Relaxed structures: CSi3

One point defect at a time was put into CSi3: Si vacancy (next to 3 C); Si vacancy (next to 1 C); C interstitial. The perfect cell has 36 atoms. Its lattice was held, and the atoms relaxed.

A neutral Si vacancy (next to 3 C) in CSi3 (P3m1), 36-atom cell, relaxed in r2SCAN (VASP):
{"group": "R3m", "cell": {"a": 10.215, "c": 17.591}, "sites": [["C", "9b", 0.2186, 0.1093, 0.6281], ["C", "9b", 0.2207, 0.4415, 0.6312], ["C", "9b", 0.2215, 0.4429, 0.9635], ["Si", "3a", 0, 0, 0.1336], ["Si", "3a", 0, 0, 0.2669], ["Si", "3a", 0, 0, 0.4603], ["Si", "3a", 0, 0, 0.5918], ["Si", "3a", 0, 0, 0.9203], ["Si", "9b", 0.1691, 0.0845, 0.7369], ["Si", "9b", 0.2198, 0.4396, 0.0724], ["Si", "9b", 0.2217, 0.4435, 0.7393], ["Si", "18c", 0.0004, 0.3364, 0.2653], ["Si", "18c", 0.0166, 0.3457, 0.4643]]}

A neutral Si vacancy (next to 1 C) in CSi3 (P3m1), 36-atom cell, relaxed in r2SCAN (VASP):
{"group": "R3m", "cell": {"a": 10.215, "c": 17.591}, "sites": [["C", "3a", 0, 0, 0.1806], ["C", "3a", 0, 0, 0.5263], ["C", "3a", 0, 0, 0.8545], ["C", "18c", 0.0002, 0.3313, 0.1888], ["Si", "3a", 0, 0, 0.6343], ["Si", "3a", 0, 0, 0.9629], ["Si", "9b", 0.0838, 0.1677, 0.3563], ["Si", "9b", 0.1066, 0.2133, 0.1572], ["Si", "9b", 0.1074, 0.5537, 0.3572], ["Si", "9b", 0.109, 0.5545, 0.69], ["Si", "9b", 0.109, 0.5545, 0.4911], ["Si", "9b", 0.1097, 0.2194, 0.4901], ["Si", "18c", 0.0031, 0.323, 0.2978]]}

A neutral Si vacancy (next to 1 C) in CSi3 (P3m1), 36-atom cell, relaxed in PBEsol (GPAW):
{"group": "R3m", "cell": {"a": 10.078, "c": 17.779}, "sites": [["C", "3a", 0, 0, 0.1815], ["C", "3a", 0, 0, 0.5257], ["C", "3a", 0, 0, 0.8539], ["C", "18c", 0.0007, 0.3318, 0.1885], ["Si", "3a", 0, 0, 0.633], ["Si", "3a", 0, 0, 0.9617], ["Si", "9b", 0.0832, 0.1663, 0.3573], ["Si", "9b", 0.1054, 0.5527, 0.3583], ["Si", "9b", 0.1072, 0.2144, 0.1578], ["Si", "9b", 0.1082, 0.5541, 0.691], ["Si", "9b", 0.1088, 0.5544, 0.4916], ["Si", "9b", 0.1101, 0.2203, 0.49], ["Si", "18c", 0.0053, 0.3231, 0.2966]]}

A neutral C interstitial in CSi3 (P3m1), 36-atom cell, relaxed in r2SCAN (VASP):
37
Lattice="0 5.8976 5.8637 -5.1075 2.9488 -5.8637 -5.1075 -2.9488 5.8637" pbc="T T T"
C -5.163 2.917 -2.479
Si -5.15 2.925 -0.568
C -8.519 0.979 -0.457
Si -5.273 0.928 0.432
Si -1.656 0.93 0.425
Si -6.94 3.816 0.432
Si -5.13 6.947 0.425
Si -3.436 3.914 0.456
Si -7.646 1.483 1.084
Si -5.147 0.966 2.752
Si -1.707 0.979 2.753
Si -6.844 3.906 2.752
Si -3.424 3.921 2.787
Si -5.113 6.879 2.753
Si -8.572 0.948 3.009
C -3.41 0.043 3.196
C -6.776 5.872 3.196
C -5.142 2.929 3.31
C -1.709 2.942 3.313
C -3.414 5.896 3.313
C -6.787 -0.052 3.447
C -8.546 2.995 3.447
Si -3.474 -0.157 5.051
Si -6.98 5.916 5.051
Si -5.164 2.916 5.237
Si -1.713 2.916 5.233
Si -3.439 5.905 5.233
Si -6.808 -0.02 5.34
Si -8.529 2.96 5.34
Si -3.439 3.912 6.231
Si -5.035 0.913 6.299
Si -6.834 4.029 6.299
Si -3.419 3.924 8.57
Si -5.109 0.977 8.659
Si -6.816 3.933 8.659
C -5.141 2.929 9.145
Si -4.978 3.023 11.054

A neutral C interstitial in CSi3 (P3m1), 36-atom cell, relaxed in PBEsol (GPAW):
37
Lattice="0 5.8188 5.9264 -5.0392 2.9094 -5.9264 -5.0392 -2.9094 5.9264" pbc="T T T"
C -5.103 2.873 -2.498
Si -5.059 2.898 -0.589
C -8.424 0.955 -0.494
Si -5.241 0.909 0.468
Si -1.644 0.905 0.452
Si -6.872 3.735 0.468
Si -3.359 3.879 0.496
Si -5.078 6.852 0.452
Si -7.617 1.421 1.095
Si -5.084 0.951 2.791
Si -1.683 0.958 2.785
Si -6.758 3.85 2.791
Si -3.38 3.868 2.835
Si -5.051 6.792 2.785
Si -8.452 0.939 3.084
C -3.375 0.026 3.186
C -6.704 5.793 3.186
C -5.077 2.888 3.341
C -1.687 2.891 3.339
C -3.379 5.822 3.339
C -6.696 -0.036 3.51
C -8.418 2.948 3.51
Si -3.407 -0.158 5.043
Si -6.88 5.856 5.043
Si -1.674 2.84 5.26
Si -5.138 2.853 5.27
Si -3.417 5.858 5.26
Si -6.655 0.004 5.404
Si -8.363 2.963 5.404
Si -3.4 3.856 6.285
Si -4.866 0.905 6.424
Si -6.689 4.062 6.424
Si -3.391 3.861 8.631
Si -5.036 0.953 8.777
Si -6.732 3.89 8.777
C -5.084 2.883 9.224
Si -4.941 2.966 11.129
